Relaxed structures: Hf3ZrO

In Hf3ZrO, a fraction x of the Hf atoms was replaced by Ti. Every composition used one cell of 10 atoms with 6 of these sites, and the atoms and the lattice relaxed.

Hf3ZrO (Pm-3m), relaxed in r2SCAN (VASP):
{"group": "Pm-3m", "cell": {"a": 4.498}, "sites": [["Hf", "3c", 0, 0.5, 0.5], ["O", "1b", 0.5, 0.5, 0.5], ["Zr", "1a", 0, 0, 0]]}

Hf3ZrO (Pm-3m), relaxed in PBEsol (Quantum ESPRESSO):
{"group": "Pm-3m", "cell": {"a": 4.462}, "sites": [["Hf", "3c", 0, 0.5, 0.5], ["O", "1b", 0.5, 0.5, 0.5], ["Zr", "1a", 0, 0, 0]]}

Hf5TiZr2O2 (I4/mmm), relaxed in PBEsol (Quantum ESPRESSO):
{"group": "I4/mmm", "cell": {"a": 6.316, "c": 8.657}, "sites": [["Hf", "2a", 0, 0, 0], ["Hf", "8f", 0.25, 0.25, 0.25], ["O", "4e", 0, 0, 0.256], ["Ti", "2b", 0, 0, 0.5], ["Zr", "4c", 0, 0.5, 0]]}

HfTi2ZrO (P4/mmm), relaxed in r2SCAN (VASP):
{"group": "P4/mmm", "cell": {"a": 4.278, "c": 4.446}, "sites": [["Hf", "1c", 0.5, 0.5, 0], ["O", "1d", 0.5, 0.5, 0.5], ["Ti", "2e", 0, 0.5, 0.5], ["Zr", "1a", 0, 0, 0]]}

HfTi2ZrO (P4/mmm), relaxed in PBEsol (Quantum ESPRESSO):
{"group": "P4/mmm", "cell": {"a": 4.216, "c": 4.433}, "sites": [["Hf", "1c", 0.5, 0.5, 0], ["O", "1d", 0.5, 0.5, 0.5], ["Ti", "2e", 0, 0.5, 0.5], ["Zr", "1a", 0, 0, 0]]}

HfTi5Zr2O2 (I4/mmm), relaxed in PBEsol (Quantum ESPRESSO):
{"group": "I4/mmm", "cell": {"a": 5.946, "c": 8.638}, "sites": [["Hf", "2b", 0, 0, 0.5], ["O", "4e", 0, 0, 0.244], ["Ti", "2a", 0, 0, 0], ["Ti", "8f", 0.25, 0.25, 0.25], ["Zr", "4c", 0, 0.5, 0]]}

Ti3ZrO (Pm-3m), relaxed in PBEsol (Quantum ESPRESSO):
{"group": "Pm-3m", "cell": {"a": 4.194}, "sites": [["O", "1b", 0.5, 0.5, 0.5], ["Ti", "3c", 0, 0.5, 0.5], ["Zr", "1a", 0, 0, 0]]}
